Relaxed structures: V2GaC

In V2GaC, every V atom was replaced by Cr, Nb, Ta or W. Each began in the structure of V2GaC, and the atoms and the lattice relaxed within its symmetry.

V2GaC (R3m), relaxed in OFR2 (VASP):
{"group": "R3m", "cell": {"a": 2.892, "c": 19.299}, "sites": [["C", "3a", 0, 0, 0.61], ["Ga", "3a", 0, 0, 0.4422], ["V", "3a", 0, 0, 0.001], ["V", "3a", 0, 0, 0.2184]]}

Cr2GaC (R3m), relaxed in r2SCAN (our DFT code):
{"group": "R3m", "cell": {"a": 2.836, "c": 18.736}, "sites": [["C", "3a", 0, 0, 0.6098], ["Cr", "3a", 0, 0, 0.2197], ["Cr", "3a", 0, 0, 0.9999], ["Ga", "3a", 0, 0, 0.4421]]}

Cr2GaC (R3m), relaxed in OFR2 (VASP):
{"group": "R3m", "cell": {"a": 2.836, "c": 18.643}, "sites": [["C", "3a", 0, 0, 0.6098], ["Cr", "3a", 0, 0, 0.0006], ["Cr", "3a", 0, 0, 0.219], ["Ga", "3a", 0, 0, 0.4421]]}

Cr2GaC (R3m), relaxed in HSE06 (our DFT code):
{"group": "R3m", "cell": {"a": 2.822, "c": 18.581}, "sites": [["C", "3a", 0, 0, 0.6098], ["Cr", "3a", 0, 0, 0.2201], ["Cr", "3a", 0, 0, 0.9997], ["Ga", "3a", 0, 0, 0.4419]]}

Nb2GaC (R3m), relaxed in OFR2 (VASP):
{"group": "R3m", "cell": {"a": 3.104, "c": 20.455}, "sites": [["C", "3a", 0, 0, 0.3901], ["Ga", "3a", 0, 0, 0.5578], ["Nb", "3a", 0, 0, 0.7842], ["Nb", "3a", 0, 0, 0.9964]]}

Ta2GaC (R3m), relaxed in OFR2 (VASP):
{"group": "R3m", "cell": {"a": 3.082, "c": 20.467}, "sites": [["C", "3a", 0, 0, 0.3901], ["Ga", "3a", 0, 0, 0.5579], ["Ta", "3a", 0, 0, 0.7849], ["Ta", "3a", 0, 0, 0.9956]]}

W2GaC (R3m), relaxed in OFR2 (VASP):
{"group": "R3m", "cell": {"a": 2.95, "c": 20.561}, "sites": [["C", "3a", 0, 0, 0.6094], ["Ga", "3a", 0, 0, 0.4426], ["W", "3a", 0, 0, 0.0063], ["W", "3a", 0, 0, 0.2131]]}

W2GaC (R3m), held on the lattice of V2GaC, relaxed in r2SCAN (our DFT code):
{"group": "R3m", "cell": {"a": 2.898, "c": 19.387}, "sites": [["C", "3a", 0, 0, 0.6094], ["Ga", "3a", 0, 0, 0.4426], ["W", "3a", 0, 0, 0.0072], ["W", "3a", 0, 0, 0.2122]]}

W2GaC (R3m), held on the lattice of V2GaC, relaxed in PBEsol (our DFT code):
{"group": "R3m", "cell": {"a": 2.883, "c": 19.267}, "sites": [["C", "3a", 0, 0, 0.6094], ["Ga", "3a", 0, 0, 0.4427], ["W", "3a", 0, 0, 0.0071], ["W", "3a", 0, 0, 0.2123]]}

W2GaC (R3m), held on the lattice of V2GaC, relaxed in OFR2 (VASP):
{"group": "R3m", "cell": {"a": 2.892, "c": 19.299}, "sites": [["C", "3a", 0, 0, 0.3906], ["Ga", "3a", 0, 0, 0.5573], ["W", "3a", 0, 0, 0.7884], ["W", "3a", 0, 0, 0.9921]]}

W2GaC (R3m), held on the lattice of V2GaC, relaxed in HSE06 (our DFT code):
{"group": "R3m", "cell": {"a": 2.881, "c": 19.306}, "sites": [["C", "3a", 0, 0, 0.3906], ["Ga", "3a", 0, 0, 0.5574], ["W", "3a", 0, 0, 0.7871], ["W", "3a", 0, 0, 0.9934]]}
